Trigonal Bi2Sc2STe5 from first principles

Bi2Sc2STe5 was built from Bi2Sb2STe5 (R3m; itself made from Bi2Te3 by substitution) by replacing Sb by Sc.

r2SCAN+rVV10: meta-GGA DFT, gave the structure
HSE06: hybrid DFT, at the r2SCAN+rVV10 geometry
rVV10: plane-wave DFT, relaxed for itself

Computing times, on virtual CPUs of a shared AMD EPYC server
Method | k-points | One run
r2SCAN+rVV10 | 8×8×8 | 2.2 min on 2 CPUs
rVV10 | 8×8×8 | 2.9 min on 1 CPU
r2SCAN+SOC | 8×8×8 | 1.9 min on 6 CPUs
HISS | 5×5×5 | 45 s on 8 CPUs
HSE06 | 8×8×8 | 77 s on 16 CPUs
One run is the wall time to compute the 10-atom cell from scratch, at fixed geometry with those k-points, plus any analysis of its bands, orbitals and charges, which differs between methods.

Spin-orbit coupling is left out of the properties listed below, though the crystal holds Bi and Te. The formation energy's elemental references include the S8 molecule.

data_Bi2Sc2STe5
_symmetry_space_group_name_H-M 'R3m'
_symmetry_Int_Tables_number 160
_cell_length_a 4.195
_cell_length_b 4.195
_cell_length_c 60.712
_cell_angle_alpha 90
_cell_angle_beta 90
_cell_angle_gamma 120
loop_
_atom_site_label
_atom_site_fract_x
_atom_site_fract_y
_atom_site_fract_z
S1 0 0 0.1087
Sc1 0 0 0.7023
Sc2 0 0 0.1963
Te1 0 0 0.6067
Te2 0 0 0.0057
Te3 0 0 0.8879
Te4 0 0 0.4997
Te5 0 0 0.3938
Bi1 0 0 0.7964
Bi2 0 0 0.3025

Band gap (eV): r2SCAN+rVV10 gives 0.86, HSE06 gives 1.08, rVV10 gives 0.63
Formation energy (eV/atom): r2SCAN+rVV10 gives −0.858, rVV10 gives −0.716
Volume per atom (Å³): r2SCAN+rVV10 gives 30.85, rVV10 gives 31.74
Harmonic-mean electron mass (m_e): r2SCAN+rVV10 gives 0.592, HSE06 gives 0.544
Harmonic-mean hole mass (m_e): r2SCAN+rVV10 gives 0.55, HSE06 gives 0.52

In r2SCAN+rVV10 the gap is indirect; the valence edge is mainly Te p. r2SCAN+SOC in a DFT program disagrees on the band gap, giving 0.00 eV.

At 0 K, r2SCAN+rVV10 finds no imaginary vibration at the zone centre.